Relaxed structures: LaTaO4

Shear strain was applied to LaTaO4 between [001] and [010]. The strain is the decrease of the right angle between them, in hundredths of a radian. Only the atoms relaxed in the strained cells.

LaTaO4 (P2/c), +2.25% shear strain between [001] and [010], relaxed in PBE (VASP):
{"group": "P-1", "cell": {"a": 5.343, "b": 5.512, "c": 5.772, "alpha": 88.71, "beta": 89.85, "gamma": 83.23}, "sites": [["La", "2i", 0.0015, 0.2488, 0.2332], ["O", "2i", 0.2577, 0.3839, 0.8963], ["O", "2i", 0.2579, 0.8863, 0.1025], ["O", "2i", 0.2794, 0.0037, 0.5631], ["O", "2i", 0.2801, 0.5032, 0.4348], ["Ta", "2i", 0.498, 0.2492, 0.6807]]}

LaTaO4 (P2/c), +4.5% shear strain between [001] and [010], relaxed in PBE (VASP):
{"group": "P-1", "cell": {"a": 5.343, "b": 5.513, "c": 5.773, "alpha": 87.42, "beta": 89.7, "gamma": 83.23}, "sites": [["La", "2i", 0.0029, 0.2478, 0.2333], ["O", "2i", 0.2579, 0.3834, 0.8961], ["O", "2i", 0.2581, 0.888, 0.102], ["O", "2i", 0.2792, 0.004, 0.5626], ["O", "2i", 0.2805, 0.5032, 0.4337], ["Ta", "2i", 0.496, 0.2484, 0.6811]]}

LaTaO4 (P2/c), +6.75% shear strain between [001] and [010], relaxed in PBE (VASP):
{"group": "P-1", "cell": {"a": 5.343, "b": 5.515, "c": 5.775, "alpha": 86.13, "beta": 89.54, "gamma": 83.22}, "sites": [["La", "2i", 0.0045, 0.2467, 0.2333], ["O", "2i", 0.2583, 0.3833, 0.8959], ["O", "2i", 0.2584, 0.89, 0.1014], ["O", "2i", 0.2791, 0.0044, 0.5623], ["O", "2i", 0.2809, 0.5032, 0.4324], ["Ta", "2i", 0.4938, 0.2477, 0.6817]]}
